Trigonal Mg3HgIr2Cu6 from first principles

This crystal was built from Mg2IrCu3 (R-3m) by replacing 25% of the Mg by Hg in an ordered pattern.

How was it computed?
r2SCAN: meta-GGA DFT, gave the structure
PBEsol: plane-wave DFT, relaxed for itself
PET-MAD-S 1.6: machine-learned potential, relaxed for itself

Computing times, on virtual CPUs of a shared AMD EPYC server
Method | k-points | One run
r2SCAN | 7×7×7 | 2.4 min on 1 CPU
PBEsol | 7×7×7 | 1.7 min on 1 CPU
PET-MAD-S 1.6 | n/a | under 1 s on 1 CPU
One run is the wall time to compute the 12-atom cell from scratch, at fixed geometry with those k-points, plus any analysis of its bands, orbitals and charges, which differs between methods.

The density of states is a broadened average over interpolated bands, and can be 20% or more from the value at the Fermi level itself.

What does the calculation predict?
Property | r2SCAN | PBEsol | PET-MAD-S 1.6
Formation energy (eV/atom) | −0.131 | −0.117 | −0.134
Volume per atom (Å³) | 14.63 | 14.46 | 14.56
Bulk modulus (GPa) | n/a | 138 | 119
Density of states within 0.4 eV of E_F (states/eV per atom) | 0.40 | 0.43 | n/a
Shear modulus (GPa) | n/a | 52 | 56

It has no band gap in r2SCAN.

What is known of its stability?
At 0 K, r2SCAN finds no imaginary vibration at the zone centre. Its r2SCAN energy of mixing from Mg2IrCu3 and Hg2IrCu3 in the R-3m structure is −20 meV/atom.

Where are the atoms?
The crystal is trigonal (R3m). Its primitive cell in extended XYZ format, in Å:
12
Lattice="-4.8429 0 0 -2.4214 -4.194 0 -2.4214 -1.398 8.6413" pbc="T T T"
Hg -7.264 -4.194 4.917
Mg -2.421 -1.398 0.496
Mg -7.264 -4.194 8.127
Mg -2.421 -1.398 3.84
Cu -4.843 -1.402 2.127
Cu -4.843 -4.19 6.497
Cu -6.05 -3.493 2.127
Cu -3.636 -2.099 6.497
Cu -3.636 -3.493 2.127
Cu -6.05 -2.099 6.497
Ir -2.421 -1.398 8.637
Ir -4.843 -2.796 4.28